Sc2Ag2CrW3O16 (P-4m2)

This crystal was built from ScAgCr2O8 (I-4m2) by replacing 75% of the Cr by W in an ordered pattern.

The geometry is from HSE06 (VASP, 520 eV cutoff) under symmetry constraints. Values from r2SCAN (VASP) and the machine-learned potential PET-MAD-S 1.6 follow a separate relaxation.

Computing times, on virtual CPUs of a shared AMD EPYC server
Method | k-points | One run
HSE06 (VASP) | 2×2×2 | 18 min on 16 CPUs
r2SCAN (VASP) | 3×3×3 | 4.8 min on 4 CPUs
MS0 (VASP) | 3×3×3 | 6.6 min on 2 CPUs
r2SCAN+rVV10 (VASP) | 3×3×3 | 9.2 min on 2 CPUs
PET-MAD-S 1.6 | n/a | under 1 s on 1 CPU
One run is the wall time to compute the 24-atom cell from scratch, at fixed geometry with those k-points, plus any analysis of its bands, orbitals and charges, which differs between methods. Semilocal runs correct the energies, forces and stresses of HSE06 (VASP) for a coarse k-mesh, and a single run's time leaves them out.

A machine-learned potential finds that this structure, once disturbed, distorts and gains at least 29 meV per atom. The properties listed below are for a state with no moment on Cr. Spin-orbit coupling is left out of the properties listed below, though the crystal holds W. The HSE06 k-mesh is coarse, which can put its gap about 0.1 eV off.

{"space_group": "P-4m2 (No. 115)", "abc_angstrom": [7.199, 7.199, 6.286], "angles": [90, 90, 90], "sites": [["O", "4k", 0.5, 0.2102, 0.1063], ["O", "4j", 0.2923, 0, 0.4113], ["O", "4k", 0.3141, 0.5, 0.3146], ["O", "4j", 0, 0.1745, 0.1663], ["Sc", "1d", 0, 0, 0.5], ["Sc", "1b", 0.5, 0.5, 0], ["W", "2g", 0.5, 0, 0.2566], ["W", "1c", 0.5, 0.5, 0.5], ["Cr", "1a", 0, 0, 0], ["Ag", "2g", 0, 0.5, 0.2352]]}

Method | Band gap (eV) | Formation energy (eV/atom) | Volume per atom (Å³) | Harmonic-mean hole mass (m_e)
HSE06 | 3.02 | −2.028 | 13.57 | n/a
r2SCAN | 1.49 | −2.210 | 13.47 | 2.02
PET-MAD-S 1.6 | n/a | n/a | 13.42 | n/a

In HSE06 the gap is direct in this ordered cell; the valence edge is mainly Ag d and O p. PBEsol+DMFT in the program w2dynamics has no result, as its self-consistent loop didn't settle.

At 0 K, PET-MAD-S 1.6 finds it unstable, with imaginary vibration at the zone centre (down to 48i cm⁻¹).